Relaxed structures: TaW

One point defect at a time was put into TaW: Ta vacancy; Ta-on-W antisite. The perfect cell has 32 atoms. Its lattice was held, and the atoms relaxed.

A neutral Ta vacancy in TaW (Cmmm), 32-atom cell, relaxed in PBE (VASP):
{"group": "Immm", "cell": {"a": 9.115, "b": 9.232, "c": 12.961}, "sites": [["Ta", "2b", 0, 0.5, 0.5], ["Ta", "2c", 0, 0, 0.5], ["Ta", "2d", 0, 0.5, 0], ["Ta", "4i", 0, 0, 0.2515], ["Ta", "4j", 0, 0.5, 0.2494], ["Ta", "8l", 0, 0.2406, 0.1205], ["Ta", "8l", 0, 0.2511, 0.3733], ["W", "8k", 0.25, 0.25, 0.25], ["W", "8m", 0.246, 0, 0.1216], ["W", "8m", 0.2475, 0.5, 0.1258], ["W", "8n", 0.2482, 0.2506, 0.5]]}

A neutral Ta-on-W antisite in TaW (Cmmm), 32-atom cell, relaxed in PBE (VASP):
{"group": "Immm", "cell": {"a": 9.115, "b": 9.232, "c": 12.961}, "sites": [["Ta", "2a", 0, 0, 0], ["Ta", "8k", 0.25, 0.25, 0.25], ["Ta", "8m", 0.2469, 0.5, 0.3736], ["Ta", "8m", 0.2495, 0, 0.3754], ["Ta", "8n", 0.2492, 0.2494, 0], ["W", "2b", 0, 0.5, 0.5], ["W", "2c", 0, 0, 0.5], ["W", "2d", 0, 0.5, 0], ["W", "4i", 0, 0, 0.2496], ["W", "4j", 0, 0.5, 0.2497], ["W", "8l", 0, 0.249, 0.3753], ["W", "8l", 0, 0.2516, 0.126]]}
